Computed properties of AuAgIn6 (R-3m)

AuAgIn6 was built from AuAgTl6 (R-3m; itself made from AgGa3 by substitution) by replacing Tl by In.

The geometry is from PBE (VASP, 450 eV cutoff) under symmetry constraints. Values from the machine-learned potential PET-OMAD-S follow a separate relaxation.

Computing times, on virtual CPUs of a shared server
Method | k-points | One run
PBE (VASP) | 7×7×7 | 5 min on 1 CPU
PET-OMAD-S | n/a | under 1 s on 1 CPU
One run is the wall time to compute the 8-atom cell from scratch, at fixed geometry with those k-points, plus any analysis of its bands, orbitals and charges, which differs between methods.

A machine-learned potential finds that this structure, once disturbed, distorts and gains at least 72 meV per atom. The density of states is a broadened average over interpolated bands, and can be 20% or more from the value at the Fermi level itself. In a related crystal, the density of states at E_F still moved on a denser k-mesh.

{"space_group": "R-3m (No. 166, hexagonal axes)", "abc_angstrom": [5.327, 5.327, 24.481], "angles": [90, 90, 120], "sites": [["Ag", "3a", 0, 0, 0], ["Au", "3b", 0, 0, 0.5], ["In", "6c", 0, 0, 0.3837], ["In", "6c", 0, 0, 0.1294], ["In", "6c", 0, 0, 0.2591]]}

Formation energy (eV/atom): PBE gives 0.035, PET-OMAD-S gives 0.043
Volume per atom (Å³): PBE gives 25.07, PET-OMAD-S gives 22.99
Density of states at E_F (states/eV per atom): PBE gives 0.41

It has no band gap in PBE, and the states at the Fermi level are mainly In p and In s.

At 0 K, PET-OMAD-S finds a vibration that is very soft or unstable. In PBE it is unstable against its elements.